Relaxed structures: CuBSe2

In CuBSe2, one B atom in 8 was replaced by Ga or Hg. All runs used one cell of 32 atoms, in which the atoms and the lattice relaxed.

CuBSe2 (I-42d), relaxed in r2SCAN+D3(BJ):
{"group": "I-42d", "cell": {"a": 5.262, "c": 9.614}, "sites": [["B", "4b", 0, 0, 0.5], ["Cu", "4a", 0, 0, 0], ["Se", "8d", 0.204, 0.25, 0.625]]}

Ga substituting for B in CuBSe2 (I-42d), 1 in 8, relaxed in r2SCAN:
{"group": "I-4", "cell": {"a": 7.528, "c": 19.735}, "sites": [["B", "2a", 0, 0, 0], ["B", "2c", 0, 0.5, 0.25], ["B", "2d", 0, 0.5, 0.75], ["B", "8g", 0.2384, 0.244, 0.8713], ["Cu", "4e", 0, 0, 0.2565], ["Cu", "4f", 0, 0.5, 0.0027], ["Cu", "8g", 0.2454, 0.2504, 0.1275], ["Ga", "2b", 0, 0, 0.5], ["Se", "8g", 0.018, 0.2661, 0.808], ["Se", "8g", 0.0226, 0.7751, 0.063], ["Se", "8g", 0.0273, 0.7473, 0.5715], ["Se", "8g", 0.0277, 0.2774, 0.3134]]}

Ga substituting for B in CuBSe2 (I-42d), 1 in 8, relaxed in PBEsol:
{"group": "I-4", "cell": {"a": 7.461, "c": 19.678}, "sites": [["B", "2a", 0, 0, 0], ["B", "2c", 0, 0.5, 0.25], ["B", "2d", 0, 0.5, 0.75], ["B", "8g", 0.2378, 0.2432, 0.8713], ["Cu", "4e", 0, 0, 0.2571], ["Cu", "4f", 0, 0.5, 0.0029], ["Cu", "8g", 0.2458, 0.2505, 0.1276], ["Ga", "2b", 0, 0, 0.5], ["Se", "8g", 0.0169, 0.2649, 0.8078], ["Se", "8g", 0.0215, 0.7744, 0.063], ["Se", "8g", 0.0268, 0.7454, 0.5718], ["Se", "8g", 0.0272, 0.2771, 0.3135]]}

Ga substituting for B in CuBSe2 (I-42d), 1 in 8, relaxed in r2SCAN+D3(BJ):
{"group": "I-4", "cell": {"a": 7.488, "c": 19.629}, "sites": [["B", "2a", 0, 0, 0], ["B", "2c", 0, 0.5, 0.25], ["B", "2d", 0, 0.5, 0.75], ["B", "8g", 0.2381, 0.2438, 0.8713], ["Cu", "4e", 0, 0, 0.2567], ["Cu", "4f", 0, 0.5, 0.003], ["Cu", "8g", 0.2456, 0.2506, 0.1274], ["Ga", "2b", 0, 0, 0.5], ["Se", "8g", 0.0176, 0.2657, 0.8079], ["Se", "8g", 0.0224, 0.775, 0.063], ["Se", "8g", 0.0272, 0.747, 0.5714], ["Se", "8g", 0.0276, 0.2773, 0.3134]]}

Ga substituting for B in CuBSe2 (I-42d), 1 in 8, relaxed in HSE06:
{"group": "I-4", "cell": {"a": 7.58, "c": 19.582}, "sites": [["B", "2a", 0, 0, 0], ["B", "2c", 0, 0.5, 0.25], ["B", "2d", 0, 0.5, 0.75], ["B", "8g", 0.2375, 0.2434, 0.8711], ["Cu", "4e", 0, 0, 0.257], ["Cu", "4f", 0, 0.5, 0.0028], ["Cu", "8g", 0.2455, 0.2509, 0.1276], ["Ga", "2b", 0, 0, 0.5], ["Se", "8g", 0.0199, 0.2684, 0.8077], ["Se", "8g", 0.0252, 0.7779, 0.0631], ["Se", "8g", 0.03, 0.7489, 0.5718], ["Se", "8g", 0.031, 0.2802, 0.3134]]}

Hg substituting for B in CuBSe2 (I-42d), 1 in 8, relaxed in r2SCAN:
{"group": "I-4", "cell": {"a": 7.525, "c": 20.104}, "sites": [["B", "2a", 0, 0, 0], ["B", "2c", 0, 0.5, 0.25], ["B", "2d", 0, 0.5, 0.75], ["B", "8g", 0.2319, 0.2432, 0.8699], ["Cu", "4e", 0, 0, 0.2606], ["Cu", "4f", 0, 0.5, 0.0012], ["Cu", "8g", 0.2427, 0.2488, 0.1296], ["Hg", "2b", 0, 0, 0.5], ["Se", "8g", 0.0161, 0.2605, 0.8049], ["Se", "8g", 0.022, 0.775, 0.0628], ["Se", "8g", 0.0272, 0.7336, 0.5777], ["Se", "8g", 0.0293, 0.2798, 0.3141]]}

Hg substituting for B in CuBSe2 (I-42d), 1 in 8, relaxed in PBEsol:
{"group": "I-4", "cell": {"a": 7.451, "c": 20.038}, "sites": [["B", "2a", 0, 0, 0], ["B", "2c", 0, 0.5, 0.25], ["B", "2d", 0, 0.5, 0.75], ["B", "8g", 0.2318, 0.2423, 0.8701], ["Cu", "4e", 0, 0, 0.2613], ["Cu", "4f", 0, 0.5, 0.0018], ["Cu", "8g", 0.2424, 0.2484, 0.1299], ["Hg", "2b", 0, 0, 0.5], ["Se", "8g", 0.0156, 0.2594, 0.8047], ["Se", "8g", 0.021, 0.7744, 0.0628], ["Se", "8g", 0.0258, 0.7322, 0.5777], ["Se", "8g", 0.0288, 0.2795, 0.3144]]}

Hg substituting for B in CuBSe2 (I-42d), 1 in 8, relaxed in r2SCAN+D3(BJ):
{"group": "I-4", "cell": {"a": 7.483, "c": 20.002}, "sites": [["B", "2a", 0, 0, 0], ["B", "2c", 0, 0.5, 0.25], ["B", "2d", 0, 0.5, 0.75], ["B", "8g", 0.2316, 0.2428, 0.87], ["Cu", "4e", 0, 0, 0.261], ["Cu", "4f", 0, 0.5, 0.0016], ["Cu", "8g", 0.2425, 0.249, 0.1296], ["Hg", "2b", 0, 0, 0.5], ["Se", "8g", 0.0158, 0.26, 0.8048], ["Se", "8g", 0.0218, 0.7749, 0.0628], ["Se", "8g", 0.0268, 0.733, 0.5777], ["Se", "8g", 0.0293, 0.2799, 0.3142]]}
